Relaxed structures: GeSi5C6

One point defect at a time was put into GeSi5C6: C vacancy (site 4 of 6); Ge-on-Si antisite (site 4 of 5); C-on-Ge antisite. The perfect cell has 48 atoms. Its lattice was held, and the atoms relaxed.

A neutral C vacancy (site 4 of 6) in GeSi5C6 (P3m1), 48-atom cell, relaxed in PBEsol (GPAW):
{"group": "P3m1", "cell": {"a": 6.218, "c": 15.272}, "sites": [["C", "1a", 0, 0, 0.4614], ["C", "1b", "1/3", "2/3", 0.2972], ["C", "1b", "1/3", "2/3", 0.9551], ["C", "1c", "2/3", "1/3", 0.1195], ["C", "1c", "2/3", "1/3", 0.6268], ["C", "3d", 0.0002, 0.5001, 0.462], ["C", "3d", 0.004, 0.502, 0.7896], ["C", "3d", 0.1659, 0.3317, 0.6282], ["C", "3d", 0.1666, 0.3332, 0.1194], ["C", "3d", 0.3324, 0.1662, 0.9546], ["C", "3d", 0.3332, 0.1666, 0.2973], ["Ge", "1b", "1/3", "2/3", 0.1666], ["Ge", "3d", 0.3334, 0.1667, 0.1667], ["Si", "1a", 0, 0, 0.3374], ["Si", "1a", 0, 0, 0.6756], ["Si", "1b", "1/3", "2/3", 0.8315], ["Si", "1c", "2/3", "1/3", 0.5024], ["Si", "1c", "2/3", "1/3", 0.9957], ["Si", "3d", 0.0008, 0.5004, 0.6664], ["Si", "3d", 0.166, 0.332, 0.5033], ["Si", "3d", 0.1667, 0.3334, 0.996], ["Si", "3d", 0.3442, 0.1721, 0.8304], ["Si", "3d", 0.5001, 0.0002, 0.3377]]}

A neutral Ge-on-Si antisite (site 4 of 5) in GeSi5C6 (P3m1), 48-atom cell, relaxed in PBEsol (GPAW):
{"group": "P3m1", "cell": {"a": 6.218, "c": 15.272}, "sites": [["C", "1a", 0, 0, 0.12], ["C", "1a", 0, 0, 0.6312], ["C", "1b", "1/3", "2/3", 0.4613], ["C", "1b", "1/3", "2/3", 0.7911], ["C", "1c", "2/3", "1/3", 0.2953], ["C", "1c", "2/3", "1/3", 0.9565], ["C", "3d", 0.0005, 0.5002, 0.1199], ["C", "3d", 0.1667, 0.3334, 0.297], ["C", "3d", 0.1667, 0.3334, 0.9559], ["C", "3d", 0.3343, 0.1671, 0.7919], ["C", "3d", 0.3434, 0.1717, 0.4594], ["C", "3d", 0.5001, 0.0002, 0.6265], ["Ge", "1a", 0, 0, 0.5022], ["Ge", "1c", "2/3", "1/3", 0.1658], ["Ge", "3d", 0.1667, 0.3334, 0.1667], ["Si", "1a", 0, 0, 0.9967], ["Si", "1b", "1/3", "2/3", 0.3372], ["Si", "1b", "1/3", "2/3", 0.6672], ["Si", "1c", "2/3", "1/3", 0.8329], ["Si", "3d", 0.0003, 0.5002, 0.9967], ["Si", "3d", 0.1667, 0.3335, 0.8321], ["Si", "3d", 0.3347, 0.1673, 0.6683], ["Si", "3d", 0.335, 0.1675, 0.3361], ["Si", "3d", 0.5004, 0.0009, 0.502]]}

A neutral C-on-Ge antisite in GeSi5C6 (P3m1), 48-atom cell, relaxed in PBEsol (GPAW):
{"group": "P3m1", "cell": {"a": 6.218, "c": 15.272}, "sites": [["C", "1a", 0, 0, 0.1665], ["C", "1a", 0, 0, 0.2769], ["C", "1a", 0, 0, 0.9549], ["C", "1b", "1/3", "2/3", 0.1216], ["C", "1b", "1/3", "2/3", 0.6236], ["C", "1c", "2/3", "1/3", 0.4607], ["C", "1c", "2/3", "1/3", 0.7923], ["C", "3d", 0.1645, 0.3289, 0.4573], ["C", "3d", 0.1674, 0.3349, 0.792], ["C", "3d", 0.2895, 0.1448, 0.1272], ["C", "3d", 0.333, 0.1665, 0.6261], ["C", "3d", 0.5003, 0.0007, 0.2968], ["C", "3d", 0.501, 0.0021, 0.9601], ["Ge", "3d", 0.0013, 0.5006, 0.1676], ["Si", "1a", 0, 0, 0.8317], ["Si", "1b", "1/3", "2/3", 0.4974], ["Si", "1b", "1/3", "2/3", 0.9992], ["Si", "1c", "2/3", "1/3", 0.3368], ["Si", "1c", "2/3", "1/3", 0.6674], ["Si", "3d", 0.1642, 0.3284, 0.3316], ["Si", "3d", 0.1672, 0.3344, 0.6669], ["Si", "3d", 0.3252, 0.1626, 0.001], ["Si", "3d", 0.3327, 0.1664, 0.5009], ["Si", "3d", 0.5005, 0.001, 0.8344]]}
